SrEuAu2 (Pnma)

The starting structure is that of SrAg (Pnma), with the Sr on one of its sites replaced by Eu, and Ag replaced by Au.

Method
VASP relaxed the atoms and the lattice in PBE+U, with PBE PAW potentials (Sr_sv, Eu, Au), a 520 eV cutoff, Gaussian smearing of 0.1 eV, U = 6 eV on Eu f and 2×6×4 k-points along the computed cell's own vectors. The spins are collinear and spin–orbit coupling is left out, so no moment has an orbital part. An atom's moment is the part within a sphere round it, so the atoms' moments needn't add up to the cell's. In a test, a search of spin orders like the one below ended with antiparallel spins for three in four known antiferromagnets, and with parallel ones for seven in eight ferromagnets.

Computing times, on virtual CPUs of a shared server
Method | k-points | Work | Runs | Total CPU time
PBE+U (VASP) | 2×6×4 | 1 cell of 16 atoms, relaxed | 8 | 43 h
A total includes any relaxation, mostly from another method's geometry, and further runs for band edges, spin states, other properties or references, whose cells and meshes can differ.

The PBE+U formation energy is against the pure elements, each relaxed by the same method, and has no fitted corrections. In a test on known compounds, such values lay typically 0.05 eV per atom from measured enthalpies, and over 0.18 in one case of ten. It doesn't show whether the crystal is stable against other compounds.

Structure
The crystal is orthorhombic (Pnma). Its 16-atom cell in extended XYZ format, in Å:
16
Lattice="15.9223 0 0 0 4.8029 0 0 0 6.1839" pbc="T T T"
Sr 8.508 1.201 4.677
Sr 7.414 3.602 1.507
Sr 15.376 3.602 1.585
Sr 0.547 1.201 4.599
Eu 12.489 1.201 6.072
Eu 3.433 3.602 0.112
Eu 11.394 3.602 2.98
Eu 4.528 1.201 3.204
Au 9.674 1.201 1.588
Au 6.249 3.602 4.596
Au 14.21 3.602 4.68
Au 1.713 1.201 1.504
Au 13.578 1.201 2.97
Au 2.344 3.602 3.214
Au 10.306 3.602 6.062
Au 5.617 1.201 0.122

Spin moments in μB, in the same order of atoms:
PBE+U: 0.00 0.00 0.00 0.00 6.75 −6.75 6.75 −6.75 0.00 0.00 0.00 0.00 −0.01 0.01 −0.01 0.01

Results
Net spin moment of the 16-atom cell: PBE+U gives 0.00 μB
Formation energy: PBE+U gives −0.787 eV/atom
Volume: PBE+U gives 29.56 Å³ per atom

In PBE+U the state given has antiparallel spins that cancel, and no gap or one of under 0.1 eV. Its spins started with sizes of 7 μB on Eu. The crystal was first relaxed from a start with parallel spins, and two other patterns of signs were then tried at that geometry. The lower lay 3 meV per atom of Eu below the first state, so it was relaxed in its turn and is the one given. The first had parallel spins, with a net moment of 28.86 μB for this cell. So small a difference leaves the true order open. The relaxation kept the symmetry of the atoms and their starting spins. Any distortions of under 0.02 Å were then averaged out.